Relaxed structures from a DFT study of SnO2 (P42/mnm) with Ce on 3.12% of the Sn sites (8.6×10²⁰ cm⁻³); periodic array of neutral dopants, at the undoped r2SCAN lattice

They can include metastable forms, forms that only their symmetry keeps from distorting, and reference structures, such as a clean host or a free molecule. Many lattices were held, and may come from another functional.

A doped cell (1 Ce, 64 O and 31 Sn atoms), relaxed in r2SCAN on the undoped crystal's lattice:
96
Lattice="9.5187 0 6.4018 0 9.5187 6.4018 -9.5187 0 6.4018" pbc="T T T"
Ce 0 0 0
O -0.962 0.962 1.753
Sn -4.759 0 3.201
Sn 4.759 0 3.201
O 1.465 1.465 3.208
Sn 0 4.759 3.201
Sn 0 0 3.264
O -5.688 0.926 4.796
O -0.933 0.933 4.831
O 3.843 0.928 4.809
Sn -2.389 2.389 4.806
Sn 2.378 2.378 4.809
O 0.928 3.843 4.809
O -0.926 5.688 4.796
Sn -4.769 0.005 6.402
Sn 0 0 6.402
O 6.26 1.425 6.402
O -7.98 1.539 6.402
O -3.319 1.466 6.402
O 1.455 1.455 6.402
O -6.187 3.332 6.402
O -1.466 3.319 6.402
O 3.306 3.306 6.402
Sn -4.759 4.759 6.402
Sn -0.005 4.769 6.402
Sn 4.759 4.759 6.402
O -3.332 6.187 6.402
O 1.425 6.26 6.402
O -1.539 7.98 6.402
O -5.688 0.926 8.008
O -0.933 0.933 7.972
O 3.843 0.928 7.995
Sn -7.102 2.417 8.019
Sn -2.389 2.389 7.997
Sn 2.378 2.378 7.995
Sn 7.124 2.395 8.023
O -3.839 3.839 8.009
O 0.928 3.843 7.995
O 5.681 3.838 7.994
O -5.68 5.68 8.009
O -0.926 5.688 8.008
O 3.838 5.681 7.994
Sn -2.417 7.102 8.019
Sn 2.395 7.124 8.023
O 0.962 8.557 8.155
Sn 0 0 9.539
O -3.336 1.478 9.587
O 1.465 1.465 9.595
O 6.182 1.478 9.618
O -6.205 3.314 9.624
O -1.478 3.336 9.587
O 3.314 3.314 9.581
O 8.04 3.336 9.618
Sn -4.759 4.759 9.605
Sn 0 4.759 9.603
Sn 4.759 4.759 9.6
O -8.04 6.182 9.587
O -3.314 6.205 9.624
O 1.478 6.182 9.618
O 6.205 6.205 9.581
O -6.182 8.04 9.587
O 3.336 8.04 9.618
O -1.465 8.053 9.61
O -0.962 0.962 11.051
Sn -2.395 2.395 11.183
Sn 2.417 2.417 11.186
O -3.838 3.838 11.212
O 0.926 3.831 11.198
O 5.68 3.839 11.196
O -5.681 5.681 11.212
O -0.928 5.676 11.211
O 3.839 5.68 11.196
Sn -7.124 7.124 11.183
Sn -2.378 7.141 11.21
Sn 2.389 7.13 11.208
Sn 7.102 7.102 11.186
O -3.843 8.591 11.211
O 0.933 8.586 11.233
O 5.688 8.593 11.198
O -1.425 3.259 12.804
Sn 0.005 4.749 12.804
O -3.306 6.213 12.804
O 1.466 6.2 12.804
O -6.26 8.094 12.804
O -1.455 8.064 12.804
O 3.319 8.053 12.804
Sn 4.769 9.514 12.804
O 0.926 3.831 14.41
O -0.928 5.676 14.397
Sn -2.378 7.141 14.397
Sn 2.389 7.13 14.399
O -3.843 8.591 14.397
O 0.933 8.586 14.374
O 5.688 8.593 14.41
O -1.465 8.053 15.997
O 0.962 8.557 17.453
